Relaxed structures: Pb4SSeTe2

Superlattices of Pb4SSeTe2 and Cd4SSeTe2 were built with (010) interfaces. Each has n planes of Pb and then n of Cd, and n was varied. Indices refer to the conventional cell of the ordered crystal (Pm). Each stands free: its atoms and lattice relaxed, so the two kinds of layer share one in-plane lattice. The two pure crystals are given unstrained, in the same structure.

Pb4SSeTe2 (Pm), relaxed in PBE (VASP):
{"group": "Pm", "cell": {"a": 4.616, "b": 4.491, "c": 12.647, "beta": 90.34}, "sites": [["Pb", "1a", 0.2449, 0, 0.6071], ["Pb", "1a", 0.2899, 0, 0.1331], ["Pb", "1b", 0.752, 0.5, 0.8837], ["Pb", "1b", 0.8182, 0.5, 0.3689], ["S", "1a", 0.2064, 0, 0.3743], ["Se", "1b", 0.7237, 0.5, 0.1296], ["Te", "1a", 0.2356, 0, 0.8777], ["Te", "1b", 0.7293, 0.5, 0.6254]]}
